Relaxed structures: Hf4TaSe10

In Hf4TaSe10, one Se atom in 40 (site 1 of 5) was replaced by Cl or As. All runs used one cell of 60 atoms, in which the atoms and the lattice relaxed.

Cl substituting for Se (site 1 of 5) in Hf4TaSe10 (P-3m1), 1 in 40, relaxed in r2SCAN+D3(BJ):
{"group": "P3m1", "cell": {"a": 7.383, "c": 31.073}, "sites": [["Cl", "1a", 0, 0, 0.0526], ["Hf", "1c", "2/3", "1/3", 0.1002], ["Hf", "1c", "2/3", "1/3", 0.3015], ["Hf", "1c", "2/3", "1/3", 0.6984], ["Hf", "1c", "2/3", "1/3", 0.8996], ["Hf", "3d", 0.1666, 0.3333, 0.3014], ["Hf", "3d", 0.1667, 0.3333, 0.6984], ["Hf", "3d", 0.1667, 0.3334, 0.8993], ["Hf", "3d", 0.1709, 0.3418, 0.1013], ["Se", "1a", 0, 0, 0.2504], ["Se", "1a", 0, 0, 0.4503], ["Se", "1a", 0, 0, 0.6475], ["Se", "1a", 0, 0, 0.8485], ["Se", "1b", "1/3", "2/3", 0.1528], ["Se", "1b", "1/3", "2/3", 0.3523], ["Se", "1b", "1/3", "2/3", 0.5496], ["Se", "1b", "1/3", "2/3", 0.7494], ["Se", "1b", "1/3", "2/3", 0.9503], ["Se", "3d", 0, 0.5, 0.4503], ["Se", "3d", 0, 0.5, 0.6475], ["Se", "3d", 0.002, 0.501, 0.0491], ["Se", "3d", 0.3308, 0.1654, 0.1509], ["Se", "3d", 0.3328, 0.1664, 0.9505], ["Se", "3d", 0.3333, 0.1667, 0.3523], ["Se", "3d", 0.3333, 0.1667, 0.5496], ["Se", "3d", 0.3334, 0.1667, 0.7493], ["Se", "3d", 0.5001, 0.0002, 0.2504], ["Se", "3d", 0.5003, 0.0005, 0.8486], ["Ta", "1c", "2/3", "1/3", 0.4999], ["Ta", "3d", 0.1667, 0.3333, 0.4999]]}

Cl substituting for Se (site 1 of 5) in Hf4TaSe10 (P-3m1), 1 in 40, relaxed in rVV10:
{"group": "P3m1", "cell": {"a": 7.474, "c": 31.074}, "sites": [["Cl", "1a", 0, 0, 0.0517], ["Hf", "1c", "2/3", "1/3", 0.1], ["Hf", "1c", "2/3", "1/3", 0.3013], ["Hf", "1c", "2/3", "1/3", 0.6986], ["Hf", "1c", "2/3", "1/3", 0.8998], ["Hf", "3d", 0.1666, 0.3332, 0.3012], ["Hf", "3d", 0.1667, 0.3333, 0.6986], ["Hf", "3d", 0.1667, 0.3334, 0.8995], ["Hf", "3d", 0.1711, 0.3421, 0.1011], ["Se", "1a", 0, 0, 0.2493], ["Se", "1a", 0, 0, 0.4492], ["Se", "1a", 0, 0, 0.6467], ["Se", "1a", 0, 0, 0.8476], ["Se", "1b", "1/3", "2/3", 0.1537], ["Se", "1b", "1/3", "2/3", 0.3531], ["Se", "1b", "1/3", "2/3", 0.5506], ["Se", "1b", "1/3", "2/3", 0.7505], ["Se", "1b", "1/3", "2/3", 0.9514], ["Se", "3d", 0, 0.5, 0.6467], ["Se", "3d", 0.002, 0.501, 0.048], ["Se", "3d", 0.3308, 0.1654, 0.1517], ["Se", "3d", 0.3327, 0.1664, 0.9516], ["Se", "3d", 0.3333, 0.1667, 0.3532], ["Se", "3d", 0.3333, 0.1667, 0.5506], ["Se", "3d", 0.3334, 0.1667, 0.7505], ["Se", "3d", 0.5, 0, 0.4492], ["Se", "3d", 0.5001, 0.0002, 0.2493], ["Se", "3d", 0.5003, 0.0006, 0.8478], ["Ta", "1c", "2/3", "1/3", 0.4999], ["Ta", "3d", 0.1667, 0.3334, 0.4999]]}

As substituting for Se (site 1 of 5) in Hf4TaSe10 (P-3m1), 1 in 40, relaxed in r2SCAN+D3(BJ):
{"group": "P3m1", "cell": {"a": 7.39, "c": 30.991}, "sites": [["As", "1a", 0, 0, 0.0482], ["Hf", "1c", "2/3", "1/3", 0.1004], ["Hf", "1c", "2/3", "1/3", 0.3011], ["Hf", "1c", "2/3", "1/3", 0.6988], ["Hf", "1c", "2/3", "1/3", 0.9003], ["Hf", "3d", 0.1644, 0.3288, 0.0998], ["Hf", "3d", 0.1666, 0.3333, 0.9], ["Hf", "3d", 0.1667, 0.3333, 0.6988], ["Hf", "3d", 0.1667, 0.3333, 0.3012], ["Se", "1a", 0, 0, 0.2504], ["Se", "1a", 0, 0, 0.4501], ["Se", "1a", 0, 0, 0.6476], ["Se", "1a", 0, 0, 0.8488], ["Se", "1b", "1/3", "2/3", 0.1511], ["Se", "1b", "1/3", "2/3", 0.3524], ["Se", "1b", "1/3", "2/3", 0.5496], ["Se", "1b", "1/3", "2/3", 0.7496], ["Se", "1b", "1/3", "2/3", 0.9508], ["Se", "3d", 0, 0.5, 0.6476], ["Se", "3d", 0, 0.5, 0.2504], ["Se", "3d", 0.3325, 0.1662, 0.9509], ["Se", "3d", 0.3333, 0.1667, 0.5496], ["Se", "3d", 0.3333, 0.1667, 0.3524], ["Se", "3d", 0.3333, 0.1667, 0.7496], ["Se", "3d", 0.3351, 0.1675, 0.1518], ["Se", "3d", 0.5, 0, 0.4501], ["Se", "3d", 0.5002, 0.0004, 0.8489], ["Se", "3d", 0.5007, 0.0013, 0.0492], ["Ta", "1c", "2/3", "1/3", 0.4999], ["Ta", "3d", 0.1667, 0.3333, 0.4999]]}

As substituting for Se (site 1 of 5) in Hf4TaSe10 (P-3m1), 1 in 40, relaxed in rVV10:
{"group": "P3m1", "cell": {"a": 7.482, "c": 31.012}, "sites": [["As", "1a", 0, 0, 0.047], ["Hf", "1c", "2/3", "1/3", 0.1004], ["Hf", "1c", "2/3", "1/3", 0.301], ["Hf", "1c", "2/3", "1/3", 0.6989], ["Hf", "1c", "2/3", "1/3", 0.9004], ["Hf", "3d", 0.1643, 0.3285, 0.0998], ["Hf", "3d", 0.1667, 0.3333, 0.3011], ["Hf", "3d", 0.1667, 0.3333, 0.6989], ["Hf", "3d", 0.1667, 0.3333, 0.8999], ["Se", "1a", 0, 0, 0.2494], ["Se", "1a", 0, 0, 0.4492], ["Se", "1a", 0, 0, 0.6468], ["Se", "1a", 0, 0, 0.8478], ["Se", "1b", "1/3", "2/3", 0.1519], ["Se", "1b", "1/3", "2/3", 0.3533], ["Se", "1b", "1/3", "2/3", 0.5507], ["Se", "1b", "1/3", "2/3", 0.7507], ["Se", "1b", "1/3", "2/3", 0.9517], ["Se", "3d", 0, 0.5, 0.6468], ["Se", "3d", 0.0001, 0.5, 0.2494], ["Se", "3d", 0.3322, 0.1661, 0.9519], ["Se", "3d", 0.3333, 0.1667, 0.5507], ["Se", "3d", 0.3334, 0.1667, 0.3533], ["Se", "3d", 0.3334, 0.1667, 0.7507], ["Se", "3d", 0.335, 0.1675, 0.1527], ["Se", "3d", 0.5, 0, 0.4491], ["Se", "3d", 0.5003, 0.0006, 0.848], ["Se", "3d", 0.5006, 0.0013, 0.0482], ["Ta", "1c", "2/3", "1/3", 0.4999], ["Ta", "3d", 0.1667, 0.3334, 0.4999]]}
